Relaxed structures: In4As3Sb

In In4As3Sb, one As atom in 12 (site 2 of 2) was replaced by S or Sn. All runs used one cell of 32 atoms, in which the atoms and the lattice relaxed.

S substituting for As (site 2 of 2) in In4As3Sb (Pmm2), 1 in 12, relaxed in r2SCAN:
{"group": "Fmm2", "cell": {"a": 17.615, "b": 17.65, "c": 12.443}, "sites": [["As", "4a", 0, 0, 0.1252], ["As", "8c", 0, 0.2495, 0.6264], ["As", "16e", 0.1198, 0.1252, 0.8742], ["As", "16e", 0.1215, 0.124, 0.3757], ["In", "8c", 0, 0.1252, 0.0052], ["In", "8c", 0, 0.1267, 0.5027], ["In", "8d", 0.1194, 0, 0.2538], ["In", "8d", 0.1195, 0, 0.7554], ["In", "16e", 0.1192, 0.2495, 0.2548], ["In", "16e", 0.2492, 0.1252, 0.9866], ["S", "4a", 0, 0, 0.6253], ["Sb", "8b", 0.25, 0.25, 0.1249], ["Sb", "8d", 0.2491, 0, 0.6237]]}

S substituting for As (site 2 of 2) in In4As3Sb (Pmm2), 1 in 12, relaxed in PBEsol:
{"group": "Fmm2", "cell": {"a": 17.536, "b": 17.569, "c": 12.387}, "sites": [["As", "4a", 0, 0, 0.1251], ["As", "8c", 0, 0.2494, 0.6264], ["As", "16e", 0.1198, 0.1253, 0.8742], ["As", "16e", 0.1217, 0.124, 0.3758], ["In", "8c", 0, 0.1253, 0.0052], ["In", "8c", 0, 0.1263, 0.503], ["In", "8d", 0.1193, 0, 0.755], ["In", "8d", 0.1195, 0, 0.2538], ["In", "16e", 0.1192, 0.2494, 0.2549], ["In", "16e", 0.249, 0.1252, 0.9865], ["S", "4a", 0, 0, 0.6251], ["Sb", "8b", 0.25, 0.25, 0.125], ["Sb", "8d", 0.2491, 0, 0.6237]]}

S substituting for As (site 2 of 2) in In4As3Sb (Pmm2), 1 in 12, relaxed in r2SCAN+SOC:
{"group": "Fmm2", "cell": {"a": 17.609, "b": 17.644, "c": 12.44}, "sites": [["As", "4a", 0, 0, 0.1252], ["As", "8c", 0, 0.2495, 0.6263], ["As", "16e", 0.1198, 0.1252, 0.8742], ["As", "16e", 0.1215, 0.1241, 0.3757], ["In", "8c", 0, 0.1252, 0.0052], ["In", "8c", 0, 0.1267, 0.5027], ["In", "8d", 0.1194, 0, 0.2538], ["In", "8d", 0.1195, 0, 0.7554], ["In", "16e", 0.1192, 0.2495, 0.2548], ["In", "16e", 0.2492, 0.1252, 0.9866], ["S", "4a", 0, 0, 0.6253], ["Sb", "8b", 0.25, 0.25, 0.1249], ["Sb", "8d", 0.2491, 0, 0.6237]]}

S substituting for As (site 2 of 2) in In4As3Sb (Pmm2), 1 in 12, relaxed in HSE06:
{"group": "Fmm2", "cell": {"a": 17.602, "b": 17.656, "c": 12.452}, "sites": [["As", "4a", 0, 0, 0.1253], ["As", "8c", 0, 0.2495, 0.6265], ["As", "16e", 0.12, 0.1253, 0.8742], ["As", "16e", 0.1217, 0.124, 0.3757], ["In", "8c", 0, 0.1252, 0.0051], ["In", "8c", 0, 0.1265, 0.5028], ["In", "8d", 0.1194, 0, 0.7553], ["In", "8d", 0.1196, 0, 0.2537], ["In", "16e", 0.1194, 0.2494, 0.2548], ["In", "16e", 0.2492, 0.1252, 0.9869], ["S", "4a", 0, 0, 0.6255], ["Sb", "8b", 0.25, 0.25, 0.1246], ["Sb", "8d", 0.249, 0, 0.6234]]}

Sn substituting for As (site 2 of 2) in In4As3Sb (Pmm2), 1 in 12, relaxed in r2SCAN:
{"group": "Fmm2", "cell": {"a": 17.646, "b": 17.713, "c": 12.527}, "sites": [["As", "4a", 0, 0, 0.3746], ["As", "8c", 0, 0.2479, 0.3744], ["As", "16e", 0.1217, 0.1264, 0.6221], ["As", "16e", 0.1224, 0.1261, 0.1276], ["In", "8c", 0, 0.124, 0.2544], ["In", "8c", 0, 0.1298, 0.7501], ["In", "8d", 0.1182, 0, 0.505], ["In", "8d", 0.1221, 0, 0.0116], ["In", "16e", 0.1192, 0.2488, 0.0027], ["In", "16e", 0.2484, 0.1252, 0.7379], ["Sb", "8b", 0.25, 0.25, 0.3748], ["Sb", "8d", 0.2495, 0, 0.3755], ["Sn", "4a", 0, 0, 0.8725]]}

Sn substituting for As (site 2 of 2) in In4As3Sb (Pmm2), 1 in 12, relaxed in PBEsol:
{"group": "Fmm2", "cell": {"a": 17.551, "b": 17.622, "c": 12.474}, "sites": [["As", "4a", 0, 0, 0.3744], ["As", "8c", 0, 0.2481, 0.3743], ["As", "16e", 0.1217, 0.1264, 0.6219], ["As", "16e", 0.1225, 0.1261, 0.1277], ["In", "8c", 0, 0.1241, 0.2545], ["In", "8c", 0, 0.1297, 0.7499], ["In", "8d", 0.1184, 0, 0.5048], ["In", "8d", 0.1218, 0, 0.0118], ["In", "16e", 0.1193, 0.2488, 0.0027], ["In", "16e", 0.2483, 0.1252, 0.7381], ["Sb", "8b", 0.25, 0.25, 0.3749], ["Sb", "8d", 0.2499, 0, 0.3756], ["Sn", "4a", 0, 0, 0.8723]]}

Sn substituting for As (site 2 of 2) in In4As3Sb (Pmm2), 1 in 12, relaxed in r2SCAN+SOC:
{"group": "Fmm2", "cell": {"a": 17.631, "b": 17.713, "c": 12.516}, "sites": [["As", "4a", 0, 0, 0.1245], ["As", "8c", 0, 0.2481, 0.1242], ["As", "16e", 0.1218, 0.1263, 0.3719], ["As", "16e", 0.1224, 0.126, 0.8777], ["In", "8c", 0, 0.1241, 0.0047], ["In", "8c", 0, 0.1296, 0.5], ["In", "8d", 0.1183, 0, 0.2548], ["In", "8d", 0.122, 0, 0.7618], ["In", "16e", 0.1192, 0.2488, 0.7529], ["In", "16e", 0.2484, 0.1253, 0.488], ["Sb", "8b", 0.25, 0.25, 0.1247], ["Sb", "8d", 0.2498, 0, 0.1254], ["Sn", "4a", 0, 0, 0.6226]]}

Sn substituting for As (site 2 of 2) in In4As3Sb (Pmm2), 1 in 12, relaxed in HSE06:
{"group": "Fmm2", "cell": {"a": 17.562, "b": 17.664, "c": 12.547}, "sites": [["As", "4a", 0, 0, 0.3746], ["As", "8c", 0, 0.2485, 0.3742], ["As", "16e", 0.1219, 0.1265, 0.6215], ["As", "16e", 0.1225, 0.1263, 0.1281], ["In", "8c", 0, 0.1245, 0.2552], ["In", "8c", 0, 0.1291, 0.7496], ["In", "8d", 0.1189, 0, 0.5042], ["In", "8d", 0.121, 0, 0.0129], ["In", "16e", 0.1195, 0.2489, 0.0024], ["In", "16e", 0.2483, 0.1254, 0.7385], ["Sb", "8b", 0.25, 0.25, 0.3746], ["Sb", "8d", 0.2492, 0, 0.8753], ["Sn", "4a", 0, 0, 0.8716]]}
